Relaxed structures: Co2Pd7Ni5

The amount of Au in Co2Pd7Ni5 was varied, by putting it in place of one Ni atom (site 5 of 5) in cells of 42 and 14 atoms. In each cell the atoms and the lattice relaxed.

Co2Pd7Ni5 (P3m1), spin-polarized, relaxed in PBEsol:
{"group": "P3m1", "cell": {"a": 2.648, "c": 29.387}, "sites": [["Co", "1a", 0, 0, 0.2533], ["Co", "1a", 0, 0, 0.8094], ["Ni", "1a", 0, 0, 0.1108], ["Ni", "1a", 0, 0, 0.5388], ["Ni", "1c", "2/3", "1/3", 0.4752], ["Ni", "1c", "2/3", "1/3", 0.6025], ["Ni", "1c", "2/3", "1/3", 0.7465], ["Pd", "1a", 0, 0, 0.4037], ["Pd", "1a", 0, 0, 0.6743], ["Pd", "1a", 0, 0, 0.9599], ["Pd", "1c", "2/3", "1/3", 0.0398], ["Pd", "1c", "2/3", "1/3", 0.1825], ["Pd", "1c", "2/3", "1/3", 0.3235], ["Pd", "1c", "2/3", "1/3", 0.88]]}

Au substituting for Ni (site 5 of 5) in Co2Pd7Ni5 (P3m1), 6.67% Au, spin-polarized, relaxed in r2SCAN:
{"group": "P31m", "cell": {"a": 4.647, "c": 29.755}, "sites": [["Au", "1a", 0, 0, 0.748], ["Co", "3c", 0, 0.3329, 0.2532], ["Co", "3c", 0, 0.3813, 0.8129], ["Ni", "1a", 0, 0, 0.474], ["Ni", "1a", 0, 0, 0.6004], ["Ni", "2b", "1/3", "2/3", 0.4741], ["Ni", "2b", "1/3", "2/3", 0.6001], ["Ni", "2b", "1/3", "2/3", 0.7455], ["Ni", "3c", 0, 0.3331, 0.536], ["Ni", "3c", 0, 0.3338, 0.111], ["Pd", "1a", 0, 0, 0.0421], ["Pd", "1a", 0, 0, 0.1829], ["Pd", "1a", 0, 0, 0.323], ["Pd", "1a", 0, 0, 0.8789], ["Pd", "2b", "1/3", "2/3", 0.0421], ["Pd", "2b", "1/3", "2/3", 0.183], ["Pd", "2b", "1/3", "2/3", 0.3229], ["Pd", "2b", "1/3", "2/3", 0.8844], ["Pd", "3c", 0, 0.3317, 0.9625], ["Pd", "3c", 0, 0.3334, 0.4031], ["Pd", "3c", 0, 0.3361, 0.6702]]}

Au substituting for Ni (site 5 of 5) in Co2Pd7Ni5 (P3m1), 6.67% Au, spin-polarized, relaxed in PBEsol:
{"group": "P31m", "cell": {"a": 4.605, "c": 29.494}, "sites": [["Au", "1a", 0, 0, 0.7483], ["Co", "3c", 0, 0.3327, 0.2532], ["Co", "3c", 0, 0.3716, 0.813], ["Ni", "1a", 0, 0, 0.4735], ["Ni", "1a", 0, 0, 0.6], ["Ni", "2b", "1/3", "2/3", 0.4736], ["Ni", "2b", "1/3", "2/3", 0.5997], ["Ni", "2b", "1/3", "2/3", 0.7461], ["Ni", "3c", 0, 0.3326, 0.5367], ["Ni", "3c", 0, 0.3349, 0.1116], ["Pd", "1a", 0, 0, 0.0415], ["Pd", "1a", 0, 0, 0.1828], ["Pd", "1a", 0, 0, 0.323], ["Pd", "1a", 0, 0, 0.8795], ["Pd", "2b", "1/3", "2/3", 0.0411], ["Pd", "2b", "1/3", "2/3", 0.183], ["Pd", "2b", "1/3", "2/3", 0.323], ["Pd", "2b", "1/3", "2/3", 0.8841], ["Pd", "3c", 0, 0.3316, 0.962], ["Pd", "3c", 0, 0.3334, 0.4026], ["Pd", "3c", 0, 0.3358, 0.671]]}

Au substituting for Ni (site 5 of 5) in Co2Pd7Ni5 (P3m1), 20% Au, spin-polarized, relaxed in r2SCAN:
14
Lattice="2.707 0 0 -1.3535 2.3443 0 0 0 30.0575" pbc="T T T"
Pd 1.354 0.781 1.378
Ni 0 0 3.411
Pd 1.354 0.781 5.543
Co 0 0 7.614
Pd 1.354 0.781 9.682
Pd 0 0 12.049
Ni 1.354 0.781 14.096
Ni 0 0 16.003
Ni 1.354 0.781 17.829
Pd 0 0 19.93
Au 1.354 0.781 22.402
Co 0 0 24.662
Pd 1.354 0.781 26.725
Pd 0 0 29.079

Au substituting for Ni (site 5 of 5) in Co2Pd7Ni5 (P3m1), 20% Au, spin-polarized, relaxed in PBEsol:
14
Lattice="2.6826 0 0 -1.3413 2.3232 0 0 0 29.7474" pbc="T T T"
Pd 1.341 0.774 1.332
Ni 0 0 3.388
Pd 1.341 0.774 5.477
Co 0 0 7.534
Pd 1.341 0.774 9.576
Pd 0 0 11.91
Ni 1.341 0.774 13.982
Ni 0 0 15.826
Ni 1.341 0.774 17.668
Pd 0 0 19.747
Au 1.341 0.774 22.188
Co 0 0 24.414
Pd 1.341 0.774 26.433
Pd 0 0 28.758

Au substituting for Ni (site 5 of 5) in Co2Pd7Ni5 (P3m1), 20% Au, spin-polarized, relaxed in HSE06:
14
Lattice="2.7462 0 0 -1.3731 2.3783 0 0 0 30.2062" pbc="T T T"
Pd 1.373 0.793 1.382
Ni 0 0 3.392
Pd 1.373 0.793 5.491
Co 0 0 7.61
Pd 1.373 0.793 9.748
Pd 0 0 12.109
Ni 1.373 0.793 14.14
Ni 0 0 16.073
Ni 1.373 0.793 18.003
Pd 0 0 20.044
Au 1.373 0.793 22.515
Co 0 0 24.798
Pd 1.373 0.793 26.895
Pd 0 0 29.243
